Relaxed structures from a DFT study of K on Si's site in SiO2 (P3221)

They can include metastable forms and reference structures, such as a clean host or a free molecule. Learned potentials proposed many of the starting structures, and made any amorphous part.

A periodic cell (KO48Si23, charge -3), relaxed in r2SCAN:
72
Lattice="-4.9196 -8.521 0 -9.8392 0 0 0 0 -10.8317" pbc="T T T"
Si -3.6 -6.195 -10.807
O -11.876 -6.181 -10.382
O -9.476 -2.374 -10.423
Si -6.253 -1.669 -10.447
O -4.633 -1.541 -10.182
O -7.004 -5.803 -10.046
O -2.252 -2.635 -9.919
O -9.356 -6.904 -9.777
O -4.514 -6.316 -9.482
O -7.184 -2.486 -9.37
Si -10.903 -7.003 -9.334
O -6.415 -0.01 -9.27
Si -3.564 -2.102 -9.138
Si -8.773 -2.671 -8.97
Si -5.966 -6.122 -8.792
O -9.177 -4.251 -8.619
O -4.169 -3.307 -8.265
O -6.39 -7.568 -8.229
O -3.207 -0.916 -8.134
O -10.937 -6.081 -7.941
O -9.343 -1.8 -7.819
O -6.113 -4.874 -7.747
Si -10.087 -4.789 -7.383
K -7.881 -0.009 -7.221
Si -2.27 0.001 -7.223
Si -5.162 -3.733 -7.055
O -11.038 -3.646 -6.695
O -4.398 -6.712 -6.64
O -6.012 -2.439 -6.499
O -8.127 -7.596 -6.321
O -9.099 -5.214 -6.169
O -1.486 -0.954 -6.208
O -4.259 -4.27 -5.814
Si -10.892 -2.4 -5.648
Si -3.844 -5.851 -5.474
Si -8.483 -6.42 -5.305
O -11.333 -8.508 -5.175
O -12.097 -6.034 -5.066
Si -5.98 -1.516 -5.107
O -9.437 -2.205 -4.965
O -4.435 -1.613 -4.661
O -7.166 -5.888 -4.53
O -2.085 -2.721 -4.391
O -9.544 -6.987 -4.256
O -6.958 -2.338 -4.063
Si -11.165 -6.855 -3.993
O -4.555 -6.162 -4.027
Si -8.521 -2.323 -3.64
Si -3.426 -2.264 -3.607
Si -6.025 -6.216 -3.425
O -6.247 -7.727 -2.887
O -10.902 -5.507 -2.887
O -8.912 -3.708 -2.929
O -11.844 -7.768 -2.838
O -4.206 -3.4 -2.779
O -8.797 -1.071 -2.625
O -3.103 -1.093 -2.544
O -6.111 -5.144 -2.219
Si -10.024 -4.499 -2.039
Si -7.872 0 -1.808
Si -2.209 0 -1.804
Si -5.108 -4.022 -1.572
O -11.033 -3.379 -1.397
O -8.021 -7.431 -1.059
O -13.713 -7.441 -0.997
O -9.124 -5.122 -0.831
O -6.942 -0.762 -0.769
O -3.995 -4.808 -0.68
O -5.988 -3.016 -0.724
O -1.323 -0.795 -0.724
Si -10.947 -2.308 -0.189
Si -8.345 -6.257 0.001

A periodic cell (KO48Si23, charge -1), relaxed in r2SCAN:
72
Lattice="-4.9196 -8.521 0 -9.8392 0 0 0 0 -10.8317" pbc="T T T"
Si -3.629 -6.267 -10.824
Si -6.058 -2.006 -10.809
Si -10.823 -1.912 -10.624
O -7.306 -5.959 -10.277
O -4.706 -1.778 -9.957
O -12.143 -6.361 -9.878
O -7.222 -2.671 -9.917
O -4.84 -6.493 -9.783
O -2.162 -2.601 -9.757
O -9.625 -6.961 -9.669
O -9.573 -1.599 -9.586
Si -6.29 -6.306 -9.111
Si -3.558 -2.354 -8.975
Si -10.989 -6.822 -8.819
Si -8.373 -2.508 -8.801
O -9.13 -3.92 -8.51
O -6.707 -7.709 -8.407
O -3.958 -3.787 -8.347
O -11.446 -8.284 -8.155
O -6.197 -5.16 -7.997
K -14.008 -8.184 -7.824
O -3.351 -1.22 -7.848
O -10.849 -5.683 -7.688
O -7.767 -1.917 -7.444
Si -9.924 -4.448 -7.195
Si -4.992 -4.37 -7.216
Si -2.516 -0.015 -7.208
O -5.862 -0.273 -6.906
O -10.786 -3.254 -6.539
O -5.653 -3.116 -6.508
O -8.318 -7.531 -6.326
O -4.211 -5.487 -6.344
O -1.333 -0.67 -6.309
O -8.866 -4.972 -6.102
Si -6.497 -1.728 -6.122
O -13.209 -8.006 -5.608
Si -1.319 -2.083 -5.481
Si -8.411 -6.286 -5.296
Si -13.372 -6.515 -5.214
O -2.806 -2.357 -4.952
O -7.594 -2.235 -4.994
O -11.947 -5.826 -4.787
O -5.263 -1.377 -4.797
O -6.956 -6.026 -4.66
O -10.118 -1.959 -4.262
O -9.471 -6.578 -4.117
Si -4.065 -2.064 -3.96
O -4.481 -6.417 -3.876
Si -8.572 -2.093 -3.764
Si -10.947 -6.161 -3.583
Si -6.007 -6.447 -3.418
O -4.385 -3.516 -3.24
O -6.511 -7.872 -2.855
O -10.867 -4.761 -2.764
O -8.573 -3.461 -2.837
O -3.464 -1.168 -2.698
O -8.197 -0.899 -2.742
O -11.418 -7.358 -2.607
O -6.063 -5.353 -2.224
Si -4.951 -4.217 -1.894
Si -9.73 -4.051 -1.87
Si -12.35 -8.387 -1.798
Si -2.582 -0.122 -1.837
O -8.536 -7.621 -1.134
O -5.736 -3.064 -1.119
O -13.467 -7.527 -0.997
O -10.327 -2.861 -0.979
O -3.834 -4.902 -0.871
O -9.273 -5.157 -0.809
O -6.536 -0.625 -0.668
O -1.664 -0.669 -0.593
Si -8.707 -6.44 -0.065

A periodic cell (KO48Si23, charge -1, atomic moments summing to 1.7 μB), relaxed in r2SCAN:
72
Lattice="-4.9196 -8.521 0 -9.8392 0 0 0 0 -10.8317" pbc="T T T"
Si -10.766 -1.909 -10.578
O -7.098 -6.067 -10.347
O -11.949 -6.024 -10.199
O -4.659 -1.801 -10.109
O -7.143 -2.699 -9.864
O -9.505 -6.849 -9.664
O -4.644 -6.483 -9.656
O -2.122 -2.484 -9.662
O -9.487 -1.602 -9.58
Si -6.157 -6.325 -9.097
Si -11.009 -6.732 -9.03
Si -3.581 -2.282 -9.008
Si -8.31 -2.527 -8.765
O -11.598 -8.142 -8.612
O -9.113 -3.922 -8.521
O -6.63 -7.699 -8.368
O -3.975 -3.698 -8.338
O -6.16 -5.146 -8.003
O -3.489 -1.108 -7.899
K -13.934 -8.254 -7.778
O -10.919 -5.651 -7.801
O -7.724 -1.995 -7.374
Si -9.971 -4.47 -7.257
Si -7.461 -8.519 -7.235
Si -4.968 -4.345 -7.221
O -10.821 -3.278 -6.568
O -4.145 -5.488 -6.39
O -5.626 -3.146 -6.413
O -6.256 -0.185 -6.382
O -8.357 -7.549 -6.333
O -1.383 -0.71 -6.344
O -8.939 -5.006 -6.136
Si -6.529 -1.83 -5.947
O -13.117 -8.003 -5.523
Si -1.373 -2.12 -5.513
Si -8.442 -6.292 -5.323
Si -13.318 -6.436 -5.22
O -2.861 -2.39 -4.985
O -7.677 -2.314 -4.899
O -11.907 -5.786 -4.768
O -6.969 -6.028 -4.721
O -5.322 -1.492 -4.601
O -10.198 -1.967 -4.274
O -9.457 -6.585 -4.104
O -4.506 -6.471 -3.963
Si -4.035 -2.129 -3.886
Si -8.682 -2.118 -3.701
Si -10.933 -6.211 -3.551
Si -6.032 -6.456 -3.473
O -4.319 -3.594 -3.208
O -6.51 -7.882 -2.901
O -8.671 -3.478 -2.807
O -11.457 -7.472 -2.706
O -3.371 -1.248 -2.655
O -8.35 -0.893 -2.702
O -10.89 -4.889 -2.619
O -6.098 -5.356 -2.296
Si -5.043 -4.194 -1.897
Si -12.428 -8.385 -1.804
Si -9.745 -4.114 -1.79
Si -2.511 -0.155 -1.83
O -5.879 -3.004 -1.238
O -8.481 -7.673 -1.12
O -13.48 -7.417 -1.04
O -10.381 -2.972 -0.874
O -9.053 -5.152 -0.816
O -3.987 -4.81 -0.813
O -6.627 -0.615 -0.671
O -1.534 -0.67 -0.618
Si -8.564 -6.458 -0.067
Si -3.577 -6.164 -0.017
Si -6.086 -1.986 -0.016

A periodic cell (KO48Si23, charge +1), relaxed in r2SCAN:
72
Lattice="-4.9196 -8.521 0 -9.8392 0 0 0 0 -10.8317" pbc="T T T"
Si -3.746 -6.362 -10.801
Si -8.737 -6.503 -10.688
O -9.379 -2.004 -10.37
O -4.466 -1.903 -10.373
O -12.277 -6.003 -9.938
O -9.938 -7.154 -9.758
O -4.944 -6.78 -9.821
O -7.509 -6.218 -9.698
O -6.883 -2.635 -9.673
O -2.015 -2.481 -9.642
Si -8.285 -2.018 -9.173
Si -3.521 -2.262 -9.11
Si -11.083 -6.336 -8.958
Si -6.185 -6.517 -8.853
O -8.13 -0.428 -8.898
O -10.408 -5.009 -8.369
O -4.076 -3.582 -8.375
O -6.371 -7.884 -7.992
O -3.51 -1.06 -8.031
O -8.842 -2.892 -7.918
O -5.961 -5.294 -7.82
O -11.783 -7.172 -7.571
Si -9.787 -4.033 -7.253
Si -5.087 -4.078 -7.225
O -12.884 -6.376 -7.136
Si -2.637 -0.066 -7.13
O -8.556 -7.453 -6.58
O -6.013 -2.892 -6.643
K -9.114 -0.267 -6.642
O -11.02 -3.275 -6.528
O -8.982 -4.889 -6.147
O -4.208 -4.596 -5.943
O -1.824 -0.819 -5.934
O -6.77 -0.507 -5.678
Si -8.552 -6.286 -5.462
Si -3.49 -5.947 -5.488
Si -11.093 -2.213 -5.315
Si -6.095 -1.922 -5.334
O -7.057 -6.126 -4.881
O -4.581 -6.865 -4.673
O -11.971 -5.885 -4.687
O -9.598 -2.009 -4.713
O -4.598 -1.766 -4.73
O -9.545 -6.742 -4.276
O -7.075 -2.625 -4.223
O -2.19 -2.703 -4.133
Si -5.992 -6.66 -3.801
Si -10.988 -6.575 -3.59
Si -3.641 -2.307 -3.556
Si -8.533 -2.424 -3.543
O -6.513 -8.014 -3.076
O -11.577 -7.959 -3.019
O -4.189 -3.694 -2.986
O -8.968 -3.8 -2.819
O -5.861 -5.594 -2.605
O -8.486 -1.218 -2.47
O -10.906 -5.552 -2.354
O -3.5 -1.177 -2.416
Si -5.075 -4.405 -1.866
Si -7.517 -0.104 -1.812
Si -2.499 -0.051 -1.834
Si -9.98 -4.412 -1.707
O -6.065 -3.32 -1.203
O -10.951 -3.24 -1.176
O -13.331 -7.514 -1.068
O -8.319 -7.446 -1.098
O -6.512 -0.783 -0.75
O -4.129 -4.99 -0.712
O -1.522 -0.686 -0.71
O -9.194 -5.072 -0.457
Si -10.911 -2.085 -0.058
Si -5.962 -2.145 -0.097

A periodic cell (KO48Si23, charge +3, atomic moments summing to 1.7 μB), relaxed in r2SCAN:
72
Lattice="-4.9196 -8.521 0 -9.8392 0 0 0 0 -10.8317" pbc="T T T"
Si -1.129 -1.874 -10.717
O -7.351 -5.8 -10.213
O -4.675 -1.892 -10.135
O -12.237 -6.039 -10.019
O -7.11 -2.865 -10.033
O -9.517 -1.751 -9.958
O -4.91 -6.539 -9.791
O -9.739 -6.799 -9.707
O -2.157 -2.459 -9.622
Si -8.414 -2.641 -9.158
Si -6.354 -6.279 -9.084
Si -11.092 -6.385 -8.986
Si -3.623 -2.282 -8.974
O -9.102 -3.913 -8.489
O -6.856 -7.651 -8.368
O -4.017 -3.674 -8.253
O -11.814 -7.784 -8.121
K -14.345 -8.474 -7.947
O -6.166 -5.164 -7.933
O -7.723 -1.827 -7.872
O -3.622 -1.107 -7.862
O -10.987 -5.422 -7.727
Si -7.677 -8.452 -7.204
Si -4.856 -4.562 -7.225
Si -9.968 -4.292 -7.172
O -11.464 -7.878 -6.801
O -3.939 -5.823 -6.713
O -10.823 -3.04 -6.632
O -8.657 -7.442 -6.431
O -1.609 -0.551 -6.196
O -12.599 -8.089 -6.033
O -9.011 -4.861 -6.016
O -5.303 -3.75 -5.912
Si -10.896 -1.91 -5.48
Si -13.246 -6.565 -5.402
Si -8.55 -6.251 -5.336
O -7.011 -6.165 -4.855
O -9.417 -1.697 -4.866
O -11.972 -5.903 -4.734
Si -5.515 -2.783 -4.689
O -4.56 -1.468 -4.688
O -4.562 -6.998 -4.391
O -2.053 -2.354 -4.274
O -7.003 -2.607 -4.231
O -9.504 -6.575 -4.076
Si -6.008 -6.652 -3.698
Si -8.48 -2.225 -3.644
Si -3.447 -1.989 -3.605
Si -10.987 -6.349 -3.499
O -4.398 -3.432 -3.373
O -9.068 -3.56 -2.965
O -6.545 -7.936 -2.897
O -11.49 -7.716 -2.829
O -5.859 -5.421 -2.659
O -11.114 -5.126 -2.464
O -8.356 -1.075 -2.534
O -3.389 -1.198 -2.235
Si -5.034 -4.241 -1.984
Si -12.43 -8.472 -1.758
Si -10.084 -4.073 -1.817
Si -7.454 -8.449 -1.655
O -5.892 -3.035 -1.403
O -8.509 -7.331 -1.169
O -10.884 -2.837 -1.173
O -13.459 -7.421 -1.082
O -4.015 -4.819 -0.883
O -9.318 -4.83 -0.621
O -6.613 -0.631 -0.588
O -1.616 -0.42 -0.415
Si -3.761 -6.2 -0.051
Si -6.041 -2.064 -0.119
Si -8.748 -6.209 -0.041

A periodic cell (KO48Si23, charge -2, atomic moments summing to 0.8 μB), relaxed in r2SCAN:
72
Lattice="-4.9196 -8.521 0 -9.8392 0 0 0 0 -10.8317" pbc="T T T"
Si -3.612 -6.19 -10.817
O -9.471 -2.424 -10.457
O -11.896 -6.212 -10.371
Si -6.228 -1.641 -10.449
O -4.607 -1.514 -10.201
O -7.05 -5.786 -10.041
O -2.23 -2.637 -9.915
O -9.375 -6.921 -9.773
O -4.534 -6.319 -9.491
O -7.15 -2.503 -9.369
Si -10.919 -7.022 -9.324
Si -3.549 -2.089 -9.156
O -6.424 -0.04 -9.246
Si -8.725 -2.756 -9.057
Si -5.996 -6.117 -8.831
O -9.181 -4.266 -8.595
O -4.176 -3.29 -8.284
O -6.347 -7.555 -8.19
O -3.192 -0.907 -8.144
O -10.954 -6.092 -7.933
O -9.266 -1.83 -7.881
O -6.081 -4.904 -7.732
Si -10.099 -4.817 -7.359
Si -7.187 -8.52 -7.222
K -7.944 -0.003 -7.214
Si -5.171 -3.704 -7.08
O -11.01 -3.614 -6.714
O -4.32 -6.674 -6.58
O -6.027 -2.428 -6.508
O -8.111 -7.603 -6.307
O -1.439 -0.965 -6.246
O -9.111 -5.231 -6.149
O -4.261 -4.255 -5.839
Si -10.921 -2.406 -5.613
Si -3.796 -5.766 -5.386
Si -8.469 -6.43 -5.286
O -11.339 -8.48 -5.197
O -12.065 -6.02 -5.062
Si -5.995 -1.499 -5.117
O -9.455 -2.206 -4.959
O -4.453 -1.599 -4.665
O -7.146 -5.879 -4.534
O -2.128 -2.737 -4.397
O -9.517 -7.012 -4.234
O -6.977 -2.309 -4.075
Si -11.138 -6.884 -3.987
O -4.553 -6.116 -3.997
Si -8.534 -2.329 -3.632
Si -3.454 -2.249 -3.598
Si -6.034 -6.2 -3.397
O -11.852 -7.8 -2.859
O -6.23 -7.72 -2.885
O -10.915 -5.526 -2.895
O -8.916 -3.727 -2.941
O -4.237 -3.385 -2.778
O -8.809 -1.088 -2.607
O -3.093 -1.083 -2.551
O -6.128 -5.133 -2.194
Si -10.036 -4.512 -2.053
Si -7.885 0 -1.808
Si -2.194 -0.001 -1.804
Si -5.118 -4.008 -1.557
O -11.052 -3.392 -1.422
O -8.012 -7.443 -1.051
O -13.724 -7.421 -1.022
O -9.156 -5.14 -0.834
O -3.998 -4.788 -0.666
O -5.998 -2.996 -0.715
O -1.303 -0.802 -0.729
O -6.96 -0.735 -0.742
Si -10.953 -2.324 -0.218
Si -8.376 -6.275 -0.009

A periodic cell (KO48Si23, atomic moments summing to 0.9 μB), relaxed in r2SCAN:
72
Lattice="-4.9196 -8.521 0 -9.8392 0 0 0 0 -10.8317" pbc="T T T"
Si -10.804 -1.879 -10.605
O -7.291 -5.964 -10.283
O -4.684 -1.791 -10.008
O -12.133 -6.357 -9.885
O -7.187 -2.689 -9.904
O -4.824 -6.507 -9.779
O -2.125 -2.532 -9.688
O -9.608 -6.972 -9.645
O -9.526 -1.576 -9.584
Si -6.281 -6.315 -9.117
Si -3.559 -2.323 -8.978
Si -10.973 -6.763 -8.828
Si -8.342 -2.506 -8.802
O -9.117 -3.898 -8.483
O -6.711 -7.714 -8.407
O -3.948 -3.766 -8.359
O -11.391 -8.263 -8.121
O -6.178 -5.177 -7.99
K -14.021 -8.197 -7.845
O -3.444 -1.179 -7.833
O -10.863 -5.649 -7.679
O -7.71 -1.908 -7.442
Si -9.926 -4.418 -7.177
Si -4.971 -4.37 -7.245
Si -2.546 -0.001 -7.211
O -6.111 -0.041 -6.758
O -10.8 -3.233 -6.527
O -5.633 -3.124 -6.509
O -4.154 -5.499 -6.388
O -8.361 -7.52 -6.335
O -1.349 -0.653 -6.315
O -8.877 -4.955 -6.084
Si -6.528 -1.802 -6.068
O -12.997 -7.987 -5.652
Si -1.349 -2.067 -5.473
Si -8.412 -6.275 -5.296
Si -13.295 -6.45 -5.243
O -7.661 -2.281 -4.989
O -2.852 -2.315 -4.978
O -11.908 -5.781 -4.772
O -5.329 -1.391 -4.793
O -6.934 -6.037 -4.702
O -10.151 -1.95 -4.248
O -9.449 -6.562 -4.095
O -4.484 -6.613 -4.003
Si -4.096 -2.062 -3.959
Si -8.615 -2.133 -3.729
Si -5.997 -6.512 -3.47
Si -10.92 -6.16 -3.549
O -4.38 -3.536 -3.269
O -6.543 -7.91 -2.895
O -8.602 -3.487 -2.806
O -8.211 -0.909 -2.76
O -10.888 -4.779 -2.707
O -3.512 -1.173 -2.693
O -11.426 -7.392 -2.646
O -5.974 -5.419 -2.283
Si -4.934 -4.235 -1.912
Si -12.354 -8.406 -1.809
Si -9.751 -4.062 -1.818
Si -2.6 -0.135 -1.842
O -5.764 -3.102 -1.153
O -8.541 -7.622 -1.135
O -13.455 -7.522 -1.011
O -3.823 -4.894 -0.868
O -10.333 -2.861 -0.94
O -9.293 -5.162 -0.757
O -6.543 -0.649 -0.682
O -1.659 -0.662 -0.604
Si -8.697 -6.452 -0.055
Si -3.623 -6.266 -0.003
Si -6.048 -2.033 -0.007

A periodic cell (KO48Si23, charge +2, atomic moments summing to 0.8 μB), relaxed in r2SCAN:
72
Lattice="-4.9196 -8.521 0 -9.8392 0 0 0 0 -10.8317" pbc="T T T"
Si -1.123 -1.856 -10.706
O -7.371 -5.822 -10.208
O -7.166 -2.842 -10.075
O -4.709 -1.873 -10.12
O -12.222 -6.075 -10.018
O -9.533 -1.718 -9.92
O -4.915 -6.511 -9.814
O -9.76 -6.827 -9.682
O -2.184 -2.444 -9.646
Si -6.351 -6.279 -9.091
Si -8.425 -2.629 -9.136
Si -3.643 -2.273 -8.979
Si -11.145 -6.526 -8.915
O -9.109 -3.935 -8.511
O -6.824 -7.661 -8.374
O -4.03 -3.668 -8.265
O -11.726 -7.921 -8.154
K -14.262 -8.395 -7.934
O -6.171 -5.16 -7.94
O -3.607 -1.109 -7.859
O -11.005 -5.455 -7.735
O -7.882 -1.94 -7.731
Si -7.648 -8.459 -7.211
Si -4.853 -4.566 -7.229
Si -9.991 -4.33 -7.202
O -11.398 -7.966 -6.739
O -3.948 -5.815 -6.721
O -10.832 -3.067 -6.65
O -8.609 -7.446 -6.426
O -1.583 -0.566 -6.211
O -12.649 -8.097 -5.985
O -9.012 -4.867 -6.043
O -5.306 -3.727 -5.929
Si -10.884 -1.933 -5.504
Si -13.209 -6.611 -5.44
Si -8.547 -6.245 -5.343
O -7.015 -6.135 -4.842
O -9.43 -1.729 -4.849
O -11.993 -5.851 -4.739
Si -5.521 -2.764 -4.709
O -4.556 -1.459 -4.679
O -4.557 -6.951 -4.398
O -2.058 -2.364 -4.304
O -6.999 -2.603 -4.231
O -9.51 -6.553 -4.087
Si -5.988 -6.621 -3.704
Si -8.472 -2.223 -3.641
Si -3.433 -1.987 -3.609
Si -11.003 -6.314 -3.529
O -4.392 -3.418 -3.388
O -6.543 -7.898 -2.893
O -9.038 -3.559 -2.937
O -11.494 -7.684 -2.841
O -5.856 -5.393 -2.652
O -11.113 -5.097 -2.478
O -8.355 -1.057 -2.545
O -3.354 -1.196 -2.24
Si -5.016 -4.221 -1.984
Si -12.435 -8.444 -1.777
Si -10.071 -4.073 -1.805
Si -7.448 -8.428 -1.656
O -5.864 -3.007 -1.406
O -8.526 -7.344 -1.154
O -10.851 -2.824 -1.158
O -13.47 -7.398 -1.104
O -3.993 -4.801 -0.886
O -9.335 -4.857 -0.614
O -6.614 -0.609 -0.612
O -1.606 -0.405 -0.421
Si -6.069 -2.046 -0.118
Si -8.787 -6.233 -0.006
Si -3.735 -6.188 -0.048

A periodic cell (KO48Si23, charge +3), relaxed in r2SCAN:
72
Lattice="-4.9196 -8.521 0 -9.8392 0 0 0 0 -10.8317" pbc="T T T"
Si -8.411 -6.202 -10.757
O -9.557 -2.085 -10.373
O -12.032 -6.028 -10.171
O -7.069 -2.838 -10.071
O -4.682 -1.703 -10.127
O -7.06 -5.824 -9.98
Si -8.588 -3.274 -9.92
O -9.517 -6.731 -9.753
O -4.644 -6.745 -9.733
O -2.221 -2.487 -9.656
Si -10.977 -6.582 -9.094
Si -3.674 -2.253 -8.993
Si -6.013 -6.51 -8.937
O -11.179 -8.19 -8.701
O -9.003 -3.924 -8.534
O -6.606 -7.917 -8.418
O -4.181 -3.658 -8.381
O -12.518 -8.496 -8.162
O -10.938 -5.574 -7.834
O -3.578 -1.171 -7.801
O -5.727 -5.602 -7.617
O -7.473 -1.096 -7.456
Si -9.982 -4.371 -7.304
Si -2.63 -0.006 -7.244
Si -4.981 -4.25 -7.122
O -10.867 -3.134 -6.753
O -8.43 -7.37 -6.567
O -6.039 -3.188 -6.533
K -14.067 -7.813 -6.147
O -9.059 -4.867 -6.081
O -6.89 -0.701 -6.091
O -1.608 -0.625 -6.129
O -3.938 -4.602 -5.905
Si -11.018 -2.074 -5.551
Si -8.558 -6.247 -5.421
Si -6.218 -2.067 -5.403
O -9.629 -1.844 -4.763
O -7.118 -5.986 -4.724
O -4.808 -1.663 -4.71
O -2.312 -2.555 -4.488
Si -3.619 -5.065 -4.416
O -9.603 -6.753 -4.294
O -11.95 -5.52 -4.22
O -7.172 -2.61 -4.226
O -4.605 -6.28 -4.012
Si -3.655 -2.139 -3.717
Si -8.617 -2.31 -3.587
Si -6.162 -6.361 -3.499
Si -10.916 -6.51 -3.418
O -4.087 -3.805 -3.252
O -11.613 -7.911 -3.053
O -6.479 -7.84 -2.957
O -9.132 -3.672 -2.873
O -8.542 -1.15 -2.469
O -3.45 -1.11 -2.507
O -6.205 -5.228 -2.331
O -10.564 -5.72 -2.033
Si -12.527 -8.512 -1.846
Si -7.439 -8.47 -1.818
Si -5.064 -4.21 -1.837
Si -10.004 -4.269 -1.679
O -5.673 -2.8 -1.458
O -13.427 -7.321 -1.238
O -8.249 -7.207 -1.165
O -11.142 -3.26 -1.175
O -4.105 -4.836 -0.727
O -1.655 -0.651 -0.66
O -6.68 -0.57 -0.652
O -8.934 -4.569 -0.329
Si -6.028 -1.933 -0.12
Si -3.627 -6.242 -0.042
Si -1.268 -2.079 -0.039

A periodic cell (KO48Si23, charge +1), relaxed in r2SCAN:
72
Lattice="-4.9196 -8.521 0 -9.8392 0 0 0 0 -10.8317" pbc="T T T"
Si -10.528 -2.097 -10.456
O -4.383 -1.895 -10.352
O -7.449 -5.832 -10.253
O -12.24 -6.019 -10.048
O -9.795 -6.914 -9.805
O -4.953 -6.586 -9.827
O -6.806 -2.527 -9.717
O -9.228 -1.585 -9.514
O -1.926 -2.312 -9.438
Si -6.385 -6.25 -9.152
Si -11.097 -6.406 -8.994
Si -3.49 -2.222 -9.041
Si -7.982 -2.391 -8.66
O -6.887 -7.578 -8.354
O -8.722 -3.763 -8.284
O -3.957 -3.605 -8.341
O -11.783 -7.659 -8.093
O -6.14 -5.08 -8.094
O -10.807 -5.244 -7.943
O -3.66 -1.04 -7.939
K -14.3 -8.287 -7.741
Si -4.894 -4.42 -7.316
Si -7.704 -8.418 -7.222
Si -9.815 -4.224 -7.193
O -7.276 -1.82 -7.245
O -11.413 -7.664 -6.678
O -4.015 -5.611 -6.639
O -10.656 -2.972 -6.625
O -8.697 -7.486 -6.374
O -1.613 -0.529 -6.266
O -5.577 -3.534 -6.183
O -9.017 -4.911 -5.988
O -12.643 -7.848 -5.899
Si -6.461 -2.24 -5.804
Si -1.389 -1.966 -5.501
Si -13.277 -6.379 -5.347
Si -8.621 -6.291 -5.276
O -2.836 -2.42 -4.983
O -7.1 -6.26 -4.755
O -7.683 -2.526 -4.804
O -5.322 -1.48 -4.816
O -12.074 -5.608 -4.652
O -4.598 -6.849 -4.341
O -10.157 -1.818 -4.304
O -9.643 -6.49 -4.055
Si -4.051 -2.129 -3.948
Si -6.048 -6.671 -3.608
Si -8.713 -2.146 -3.63
Si -11.067 -6.028 -3.445
O -4.426 -3.573 -3.3
O -6.462 -8.023 -2.851
O -8.197 -0.877 -2.797
O -3.449 -1.243 -2.699
O -11.572 -7.301 -2.619
O -11.056 -4.675 -2.551
O -8.804 -3.39 -2.609
O -6.004 -5.496 -2.514
Si -5.07 -4.29 -2.004
Si -12.369 -8.41 -1.784
Si -2.369 -0.403 -1.794
Si -9.763 -4.269 -1.665
O -9.139 -5.705 -1.302
O -5.944 -3.19 -1.23
O -4.008 -4.954 -0.957
O -13.485 -7.622 -0.918
O -1.254 -1.207 -0.882
O -6.442 -0.668 -0.774
O -8.132 -8.035 -0.733
O -10.088 -3.506 -0.283
Si -8.658 -6.653 -0.113
Si -3.76 -6.269 -0.052
Si -5.886 -2.038 -0.114

A periodic cell (KO48Si23, charge +3, net moment 2 μB), relaxed in HSE06:
72
Lattice="-4.9196 -8.521 0 -9.8392 0 0 0 0 -10.8317" pbc="T T T"
Si -1.125 -1.894 -10.705
O -7.354 -5.806 -10.207
O -7.132 -2.873 -10.072
O -4.69 -1.899 -10.126
O -12.243 -6.017 -10.013
O -9.526 -1.767 -9.936
O -4.912 -6.529 -9.797
O -9.748 -6.804 -9.721
O -2.17 -2.46 -9.619
Si -8.404 -2.658 -9.16
Si -6.347 -6.267 -9.08
Si -11.081 -6.349 -9.004
Si -3.631 -2.271 -8.972
O -9.082 -3.937 -8.49
O -6.852 -7.629 -8.355
O -4.016 -3.647 -8.224
O -11.819 -7.754 -8.09
K -14.36 -8.479 -7.98
O -6.158 -5.146 -7.941
O -7.752 -1.861 -7.851
O -3.624 -1.085 -7.877
O -10.973 -5.417 -7.73
Si -7.669 -8.448 -7.205
Si -4.862 -4.542 -7.215
Si -9.943 -4.297 -7.17
O -11.508 -7.811 -6.824
O -3.945 -5.8 -6.697
O -10.79 -3.044 -6.631
O -8.653 -7.458 -6.417
O -1.601 -0.565 -6.217
O -12.598 -8.063 -6.078
O -9 -4.879 -6.015
O -5.334 -3.738 -5.906
Si -10.892 -1.914 -5.486
Si -13.262 -6.553 -5.392
Si -8.553 -6.267 -5.328
O -7.022 -6.186 -4.838
O -9.431 -1.687 -4.847
O -11.985 -5.907 -4.726
Si -5.524 -2.772 -4.681
O -4.568 -1.462 -4.685
O -4.573 -7.001 -4.391
O -2.072 -2.361 -4.304
O -7.013 -2.578 -4.237
O -9.517 -6.582 -4.079
Si -6.01 -6.657 -3.688
Si -8.484 -2.212 -3.636
Si -3.452 -1.993 -3.615
Si -10.994 -6.348 -3.497
O -4.402 -3.436 -3.391
O -9.065 -3.548 -2.959
O -6.526 -7.94 -2.879
O -11.494 -7.709 -2.819
O -5.857 -5.416 -2.666
O -11.111 -5.118 -2.475
O -8.36 -1.065 -2.527
O -3.365 -1.212 -2.243
Si -5.026 -4.242 -1.993
Si -12.424 -8.475 -1.75
Si -10.074 -4.08 -1.82
Si -7.436 -8.469 -1.65
O -5.873 -3.037 -1.409
O -8.491 -7.359 -1.16
O -10.875 -2.862 -1.151
O -13.444 -7.434 -1.056
O -4.007 -4.831 -0.903
O -9.308 -4.861 -0.645
O -6.599 -0.638 -0.594
O -1.603 -0.443 -0.414
Si -3.759 -6.197 -0.053
Si -6.045 -2.075 -0.125
Si -8.738 -6.227 -0.049
